Hexagonal Ti5FeSn3 from first principles

The starting structure is Materials Project mp-1208517.

Method
VASP relaxed the atoms and the lattice in PBE, with PBE PAW potentials (Ti_pv, Fe_pv, Sn_d), a 520 eV cutoff, Gaussian smearing of 0.1 eV and 4×4×5 k-points along the computed cell's own vectors. The spins are collinear and spin–orbit coupling is left out, so no moment has an orbital part. An atom's moment is the part within a sphere round it, so the atoms' moments needn't add up to the cell's.

Computing times, on virtual CPUs of a shared Intel Xeon server
Method | k-points | Work | Runs | Total CPU time
PBE (VASP) | 4×4×5 | 1 cell of 18 atoms, relaxed | 4 | 2.3 h
A total includes any relaxation, mostly from another method's geometry, and further runs for band edges, spin states, other properties or references, whose cells and meshes can differ.

The PBE formation energy is against the pure elements, each relaxed by the same method, and has no fitted corrections. In a test on known compounds, such values lay typically 0.05 eV per atom from measured enthalpies, and over 0.18 in one case of ten. It doesn't show whether the crystal is stable against other compounds.

Results
Property | Method and value
Net spin moment of the 18-atom cell | PBE gives 0.04 μB
Formation energy | PBE gives −0.354 eV/atom
Volume | PBE gives 17.93 Å³ per atom

In PBE the state given has no atom with a moment of 0.1 μB or more, and no gap or one of under 0.1 eV. Its spins started with sizes of 3 μB on Fe. The crystal was first relaxed from a start with parallel spins, and one other pattern of signs was then tried at that geometry. That ended with much the same moments as the first. An order that wasn't tried may lie lower. The relaxation kept the symmetry of the atoms and their starting spins. Any distortions of under 0.02 Å were then averaged out.

Structure
The crystal is hexagonal, P63/mcm (No. 193), with a = 8.253 Å, c = 5.472 Å. These and the sites are of the conventional cell, and the computed one has 18 atoms.

Element | Site | Position | Spin moment in PBE (μB)
Ti | 6g | 0, 0.2413, 1/4 | 0.01
Ti | 4d | 1/3, 2/3, 0 | 0.00
Fe | 2b | 0, 0, 0 | −0.02
Sn | 6g | 0, 0.6016, 1/4 | 0.00